Relaxed structures: LaCoNiAs2

The outermost plane of La on both faces of a (100) film of LaCoNiAs2 was replaced by Ce, Pr or Nd. The film has 20 atoms in its cell. They relaxed, at the in-plane lattice that an earlier step gave it.

A (100) film of LaCoNiAs2, about 8 Å thick, spin-polarized, relaxed in PBEsol:
20
Lattice="4.058 0 0 0 10.1158 0 0 0 19.0869" pbc="T T F"
As 2.029 1.882 6.231
As 2.029 8.318 6.288
La 2.029 5.025 6.583
Co 0 2.714 6.815
Ni 0 7.422 6.811
La 0 0.039 8.084
Ni 2.029 2.654 8.481
Co 2.029 7.409 8.453
As 0 3.75 8.798
As 0 6.31 8.775
As 2.029 1.252 10.312
As 2.029 8.808 10.288
Co 0 2.351 10.634
Ni 0 7.712 10.606
La 2.029 5.097 11.003
Ni 2.029 2.364 12.275
Co 2.029 7.772 12.272
La 0 10.083 12.504
As 0 3.26 12.799
As 0 6.939 12.856

A (100) film of LaCoNiAs2, about 8 Å thick, with Ce for the outermost La, spin-polarized, relaxed in PBEsol:
20
Lattice="4.058 0 0 0 10.1158 0 0 0 19.6252" pbc="T T F"
As 2.029 1.982 6.473
As 2.029 8.252 6.544
Ce 2.029 5.037 6.999
Co 0 2.845 7.082
Ni 0 7.342 7.086
La 0 0.031 8.288
Ni 2.029 2.692 8.713
Co 2.029 7.314 8.679
As 0 3.736 9.149
As 0 6.289 9.111
As 2.029 1.231 10.515
As 2.029 8.794 10.476
Co 0 2.256 10.946
Ni 0 7.75 10.912
La 2.029 5.089 11.337
Ni 2.029 2.284 12.539
Co 2.029 7.903 12.543
Ce 0 10.095 12.626
As 0 3.195 13.081
As 0 7.04 13.152

A (100) film of LaCoNiAs2, about 8 Å thick, with Pr for the outermost La, spin-polarized, relaxed in PBEsol:
20
Lattice="4.058 0 0 0 10.1158 0 0 0 19.6252" pbc="T T F"
As 2.029 1.953 6.497
As 2.029 8.257 6.563
Pr 2.029 5.03 6.928
Co 0 2.801 7.088
Ni 0 7.35 7.094
La 0 0.035 8.275
Ni 2.029 2.677 8.746
Co 2.029 7.367 8.725
As 0 3.758 9.113
As 0 6.292 9.089
As 2.029 1.234 10.536
As 2.029 8.816 10.513
Co 0 2.309 10.9
Ni 0 7.735 10.879
La 2.029 5.093 11.35
Ni 2.029 2.292 12.532
Co 2.029 7.859 12.537
Pr 0 10.088 12.697
As 0 3.2 13.062
As 0 7.011 13.128

A (100) film of LaCoNiAs2, about 8 Å thick, with Nd for the outermost La, spin-polarized, relaxed in PBEsol:
20
Lattice="4.058 0 0 0 10.1158 0 0 0 19.6252" pbc="T T F"
As 2.029 1.943 6.499
As 2.029 8.269 6.569
Nd 2.029 5.032 6.889
Co 0 2.759 7.094
Ni 0 7.374 7.093
La 0 0.036 8.29
Co 2.029 7.386 8.739
Ni 2.029 2.665 8.755
As 0 3.761 9.092
As 0 6.296 9.071
As 2.029 8.819 10.534
As 2.029 1.239 10.554
Co 0 2.328 10.886
Ni 0 7.723 10.871
La 2.029 5.094 11.335
Ni 2.029 2.316 12.532
Co 2.029 7.816 12.531
Nd 0 10.089 12.736
As 0 3.211 13.056
As 0 7.001 13.126
